Relaxed structures: Hf2ZrNbN4

A uniaxial stress strained Hf2ZrNbN4 along [001]. Positive strain is tensile. Indices refer to the conventional cell of the ordered crystal (Cmmm). On the tetragonal axes of the simpler crystal in which Zr and Nb aren't told apart, [001] is of the type <100>. The atoms and the rest of the lattice relaxed, so that the only stress is the imposed one.

Hf2ZrNbN4 (Cmmm), -1.5% uniaxial strain along [001], relaxed in r2SCAN:
{"group": "Cmmm", "cell": {"a": 6.421, "b": 9.047, "c": 3.143}, "sites": [["Hf", "4e", 0.25, 0.25, 0], ["N", "4g", 0.2499, 0.5, 0], ["N", "4j", 0, 0.2507, 0.5], ["Nb", "2d", 0, 0, 0.5], ["Zr", "2c", 0, 0.5, 0.5]]}

Hf2ZrNbN4 (Cmmm), -1.5% uniaxial strain along [001], relaxed in PBEsol:
{"group": "Cmmm", "cell": {"a": 6.386, "b": 8.983, "c": 3.122}, "sites": [["Hf", "4e", 0.25, 0.25, 0], ["N", "4g", 0.2479, 0, 0], ["N", "4j", 0, 0.2494, 0.5], ["Nb", "2d", 0, 0, 0.5], ["Zr", "2c", 0, 0.5, 0.5]]}

Hf2ZrNbN4 (Cmmm), -3% uniaxial strain along [001], relaxed in r2SCAN:
{"group": "Cmmm", "cell": {"a": 6.47, "b": 9.057, "c": 3.095}, "sites": [["Hf", "4e", 0.25, 0.25, 0], ["N", "4g", 0.25, 0, 0], ["N", "4j", 0, 0.2506, 0.5], ["Nb", "2d", 0, 0, 0.5], ["Zr", "2c", 0, 0.5, 0.5]]}

Hf2ZrNbN4 (Cmmm), -3% uniaxial strain along [001], relaxed in PBEsol:
{"group": "Cmmm", "cell": {"a": 6.437, "b": 8.99, "c": 3.074}, "sites": [["Hf", "4e", 0.25, 0.25, 0], ["N", "4g", 0.2478, 0, 0], ["N", "4j", 0, 0.2493, 0.5], ["Nb", "2d", 0, 0, 0.5], ["Zr", "2c", 0, 0.5, 0.5]]}

Hf2ZrNbN4 (Cmmm), -4.5% uniaxial strain along [001], relaxed in r2SCAN:
{"group": "Cmmm", "cell": {"a": 6.523, "b": 9.065, "c": 3.047}, "sites": [["Hf", "4e", 0.25, 0.25, 0], ["N", "4g", 0.2499, 0, 0], ["N", "4j", 0, 0.2504, 0.5], ["Nb", "2d", 0, 0, 0.5], ["Zr", "2c", 0, 0.5, 0.5]]}

Hf2ZrNbN4 (Cmmm), -4.5% uniaxial strain along [001], relaxed in PBEsol:
{"group": "Cmmm", "cell": {"a": 6.491, "b": 8.997, "c": 3.027}, "sites": [["Hf", "4e", 0.25, 0.25, 0], ["N", "4g", 0.2478, 0, 0], ["N", "4j", 0, 0.2491, 0.5], ["Nb", "2d", 0, 0, 0.5], ["Zr", "2c", 0, 0.5, 0.5]]}

Hf2ZrNbN4 (Cmmm), -4.5% uniaxial strain along [001], other dimensions held, relaxed in r2SCAN:
{"group": "Cmmm", "cell": {"a": 6.375, "b": 9.034, "c": 3.047}, "sites": [["Hf", "4e", 0.25, 0.25, 0], ["N", "4g", 0.2494, 0, 0], ["N", "4j", 0, 0.2503, 0.5], ["Nb", "2d", 0, 0, 0.5], ["Zr", "2c", 0, 0.5, 0.5]]}

Hf2ZrNbN4 (Cmmm), -4.5% uniaxial strain along [001], other dimensions held, relaxed in PBEsol:
{"group": "Cmmm", "cell": {"a": 6.337, "b": 8.973, "c": 3.027}, "sites": [["Hf", "4e", 0.25, 0.25, 0], ["N", "4g", 0.2475, 0, 0], ["N", "4j", 0, 0.2491, 0.5], ["Nb", "2d", 0, 0, 0.5], ["Zr", "2c", 0, 0.5, 0.5]]}
